Crystal record: ScCoFeGe2 (I-4m2)

The starting structure is a calculated one from the Alexandria database (agm005016903).

Method
Structure relaxed by r2SCAN in our DFT code. Relaxed separately: the hybrid HSE06 (our DFT code), PBEsol (our DFT code) and the machine-learned potential MACE-MPA-0.

Computing times, on virtual CPUs of a shared AMD EPYC server
Method | k-points | One run
r2SCAN (our DFT code) | 10×10×10 | 58 s on 1 CPU
r2SCAN (GPAW) | 10×10×10 | not given
PBEsol (our DFT code) | 10×10×10 | 38 s on 1 CPU
r2SCAN+rVV10 (our DFT code) | 10×10×10 | 39 s on 1 CPU
rMS-RPBEl (VASP) | 10×10×10 | not given
HSE06 (our DFT code) | 8×8×8 | 52 s on 4 CPUs
MACE-MPA-0 | n/a | under 1 s on 1 CPU
One run is the wall time to compute the 5-atom cell from scratch, at fixed geometry with those k-points, plus any analysis of its bands, orbitals and charges, which differs between methods.

The properties listed below are for a state with no moment on Co or Fe. HSE06 tends to make a metal's bands too wide and its moments too large, so a GGA is often nearer to measurement. The density of states is a broadened average over interpolated bands, and can be 20% or more from the value at the Fermi level itself.

Properties
Formation energy (eV/atom): r2SCAN gives −0.334, HSE06 gives −0.136, PBEsol gives −0.523, MACE-MPA-0 gives −0.460
Volume per atom (Å³): r2SCAN gives 14.66, HSE06 gives 14.57, PBEsol gives 14.46, MACE-MPA-0 gives 14.88
Bulk modulus (GPa): HSE06 gives 153, PBEsol gives 151, MACE-MPA-0 gives 126
Density of states at E_F (states/eV per atom): r2SCAN gives 0.51, HSE06 gives 0.32, PBEsol gives 0.61
Shear modulus (GPa): HSE06 gives 76, PBEsol gives 67, MACE-MPA-0 gives 48
Debye temperature from elasticity (K): HSE06 gives 448, PBEsol gives 424, MACE-MPA-0 gives 360
Highest phonon at Γ (cm⁻¹): r2SCAN gives 346, HSE06 gives 362, PBEsol gives 348, MACE-MPA-0 gives 273

It has no band gap in r2SCAN, and the states at the Fermi level are mainly Fe d and Co d. It has none in HSE06 either.

Stability
At 0 K, r2SCAN finds no imaginary vibration at the zone centre.

Structure
data_ScCoFeGe2
_symmetry_space_group_name_H-M 'I-4m2'
_symmetry_Int_Tables_number 119
_cell_length_a 3.886
_cell_length_b 3.886
_cell_length_c 9.712
_cell_angle_alpha 90
_cell_angle_beta 90
_cell_angle_gamma 90
loop_
_atom_site_label
_atom_site_fract_x
_atom_site_fract_y
_atom_site_fract_z
Sc1 0 0 0
Fe1 0 0.5 0.25
Co1 0.5 0 0.25
Ge1 0 0 0.3728